Relaxed structures: ZrTa2MoS8

One point defect at a time was put into ZrTa2MoS8: S vacancy (next to 2 Mo and 1 Ta); Ta vacancy (site 2 of 2). The perfect cell has 24 atoms. Its lattice was held, and the atoms relaxed.

A neutral S vacancy (next to 2 Mo and 1 Ta) in ZrTa2MoS8 (Pmm2), 24-atom cell, spin-polarized, relaxed in r2SCAN+rVV10:
23
Lattice="6.6793 0 0 -3.3397 0 -5.8241 0 12.3475 0" pbc="T T T"
Mo -1.774 6.184 -4.956
Mo 1.774 6.184 -4.956
S -1.669 1.643 -4.873
S 1.669 1.643 -4.873
S -1.667 10.732 -4.871
S 1.667 10.732 -4.871
S 3.34 7.736 -3.968
Zr 0 0.017 -3.903
Zr 3.34 0.012 -3.907
S 3.34 4.661 -3.938
S 0 7.216 -3.919
Ta 3.34 6.223 -2.012
S 0 1.566 -1.858
S 3.34 1.559 -1.858
S 0 10.811 -1.859
S 3.34 10.81 -1.856
Ta 0 6.224 -1.811
S 1.689 4.652 -1.015
S 4.991 4.652 -1.015
S 1.659 7.773 -0.957
S 5.02 7.773 -0.957
Ta 1.667 0.013 -0.878
Ta 5.012 0.013 -0.878

A neutral S vacancy (next to 2 Mo and 1 Ta) in ZrTa2MoS8 (Pmm2), 24-atom cell, spin-polarized, relaxed in rVV10:
23
Lattice="6.7636 0 0 -3.3818 0 -5.8888 0 12.3164 0" pbc="T T T"
Mo -1.795 6.165 -5.001
Mo 1.795 6.165 -5.001
S -1.69 1.656 -4.936
S 1.69 1.656 -4.936
S -1.687 10.69 -4.934
S 1.687 10.69 -4.934
S 3.382 4.621 -3.971
S 0 7.222 -3.957
S 3.382 7.738 -3.998
Zr 0 0.019 -3.943
Zr 3.382 0.012 -3.946
Ta 3.382 6.205 -2.022
S 0 1.589 -1.884
S 3.382 1.582 -1.884
S 0 10.759 -1.885
S 3.382 10.757 -1.882
Ta 0 6.205 -1.831
S 1.709 4.614 -1.018
S 5.055 4.614 -1.018
S 1.68 7.772 -0.962
S 5.084 7.772 -0.962
Ta 1.69 0.014 -0.908
Ta 5.074 0.014 -0.908

A neutral Ta vacancy (site 2 of 2) in ZrTa2MoS8 (Pmm2), 24-atom cell, spin-polarized, relaxed in r2SCAN+rVV10 (doubtful: the cell, or its vacuum, may be too small for this result):
23
Lattice="6.6793 0 0 -3.3397 0 -5.8241 0 12.3475 0" pbc="T T T"
Mo 1.621 6.102 -4.987
S 1.636 1.638 -4.867
S -1.693 1.652 -4.867
Mo -1.694 6.061 -4.888
S 1.644 10.73 -4.864
S -1.715 10.754 -4.852
S -0.137 7.852 -4.55
Zr -0.028 0.014 -3.893
Zr 3.306 0.031 -3.892
S 3.284 4.595 -3.882
S 3.255 7.571 -3.869
S -0.072 4.882 -3.823
S -0.029 1.565 -1.85
S 3.313 1.562 -1.845
Ta 3.447 6.063 -1.81
S -0.022 10.804 -1.848
S 3.309 10.813 -1.847
S 5.237 7.49 -1.072
S 1.507 4.845 -0.988
Ta 1.638 0.019 -0.869
Ta 4.985 0.012 -0.868
S 4.796 4.396 -0.839
S 2.147 7.909 -0.539

A neutral Ta vacancy (site 2 of 2) in ZrTa2MoS8 (Pmm2), 24-atom cell, spin-polarized, relaxed in rVV10 (doubtful: the cell, or its vacuum, may be too small for this result):
23
Lattice="6.7636 0 0 -3.3818 0 -5.8888 0 12.3164 0" pbc="T T T"
Mo 1.642 6.069 -5.075
Mo -1.732 6.039 -4.96
S 1.657 1.65 -4.906
S -1.712 1.666 -4.903
S -1.738 10.719 -4.887
S 1.666 10.689 -4.897
S -0.151 7.852 -4.633
Zr -0.026 0.018 -3.904
Zr 3.349 0.036 -3.904
S 3.318 4.552 -3.941
S 3.278 7.572 -3.932
S -0.058 4.891 -3.849
Ta 3.49 6.05 -1.861
S -0.028 1.589 -1.848
S 3.359 1.584 -1.842
S -0.019 10.747 -1.848
S 3.353 10.76 -1.847
S 5.297 7.502 -1.109
S 1.556 4.781 -1.007
Ta 1.66 0.023 -0.874
Ta 5.051 0.006 -0.873
S 4.877 4.363 -0.876
S 2.146 7.904 -0.58
